Relaxed structures: Ga2AsP

In Ga2AsP, every Ga atom was replaced by Al or In. Each began in the structure of Ga2AsP, and the atoms and the lattice relaxed within its symmetry.

Al2AsP (P3m1), relaxed in PBEsol (VASP):
{"group": "P3m1", "cell": {"a": 3.942, "c": 19.319}, "sites": [["Al", "1a", 0, 0, 0.0074], ["Al", "1a", 0, 0, 0.4926], ["Al", "1b", "1/3", "2/3", 0.1691], ["Al", "1b", "1/3", "2/3", 0.6643], ["Al", "1c", "2/3", "1/3", 0.3309], ["Al", "1c", "2/3", "1/3", 0.8358], ["As", "1a", 0, 0, 0.6198], ["As", "1b", "1/3", "2/3", 0.7914], ["As", "1c", "2/3", "1/3", 0.9629], ["P", "1a", 0, 0, 0.1301], ["P", "1b", "1/3", "2/3", 0.2919], ["P", "1c", "2/3", "1/3", 0.4538]]}

In2AsP (P3m1), relaxed in PBEsol (VASP):
{"group": "P3m1", "cell": {"a": 4.231, "c": 20.751}, "sites": [["As", "1a", 0, 0, 0.6199], ["As", "1b", "1/3", "2/3", 0.7912], ["As", "1c", "2/3", "1/3", 0.9625], ["In", "1a", 0, 0, 0.0072], ["In", "1a", 0, 0, 0.4929], ["In", "1b", "1/3", "2/3", 0.169], ["In", "1b", "1/3", "2/3", 0.6644], ["In", "1c", "2/3", "1/3", 0.331], ["In", "1c", "2/3", "1/3", 0.8358], ["P", "1a", 0, 0, 0.13], ["P", "1b", "1/3", "2/3", 0.292], ["P", "1c", "2/3", "1/3", 0.454]]}

Al2AsP (P3m1), held on the lattice of Ga2AsP, relaxed in PBEsol (VASP):
{"group": "P3m1", "cell": {"a": 3.923, "c": 19.221}, "sites": [["Al", "1a", 0, 0, 0.0075], ["Al", "1a", 0, 0, 0.4926], ["Al", "1b", "1/3", "2/3", 0.1691], ["Al", "1b", "1/3", "2/3", 0.6643], ["Al", "1c", "2/3", "1/3", 0.3309], ["Al", "1c", "2/3", "1/3", 0.8358], ["As", "1a", 0, 0, 0.6198], ["As", "1b", "1/3", "2/3", 0.7913], ["As", "1c", "2/3", "1/3", 0.9628], ["P", "1a", 0, 0, 0.1302], ["P", "1b", "1/3", "2/3", 0.2919], ["P", "1c", "2/3", "1/3", 0.4538]]}
